Computed properties of TiVWN3 (P3m1)

This crystal was derived from TiVMoN3 (P3m1; itself made from TiN by substitution) by replacing Mo by W.

How was it computed?
VASP relaxed the cell in PBE, with PBE PAW potentials (N, Ti_sv, V_sv, W_sv), a 520 eV cutoff, Gaussian smearing of 0.1 eV. A copy was also relaxed with the machine-learned potential SevenNet-0.

Computing times, on virtual CPUs of a shared server
Method | k-points | One run
PBE (VASP) | 14×14×5 | not given
r2SCAN (Quantum ESPRESSO) | 14×14×5 | 7.6 min on 4 CPUs
SevenNet-0 | n/a | under 1 s on 1 CPU
One run is the wall time to compute the 6-atom cell from scratch, at fixed geometry with those k-points, plus any analysis of its bands, orbitals and charges, which differs between methods.

A machine-learned potential finds that this structure, once disturbed, distorts and gains at least 51 meV per atom. The density of states is a broadened average over interpolated bands, and can be 20% or more from the value at the Fermi level itself.

What does the calculation predict?
Method | Formation energy (eV/atom) | Volume per atom (Å³) | Density of states at E_F (states/eV per atom)
PBE | −0.883 | 9.55 | 0.51
SevenNet-0 | −0.953 | 9.74 | n/a

It has no band gap in PBE, and the states at the Fermi level are mainly V d and W d.

What is known of its stability?
At 0 K, SevenNet-0 finds a vibration that is very soft or unstable.

Where are the atoms?
The crystal is trigonal (P3m1). Its primitive cell in extended XYZ format, in Å:
6
Lattice="2.9453 0 0 -1.4726 2.5507 0 0 0 7.6251" pbc="T T T"
N 0 1.7 6.382
N 0 0 3.91
N 1.473 0.85 1.171
Ti 1.473 0.85 5.202
V 0 0 7.478
W 0 1.7 2.544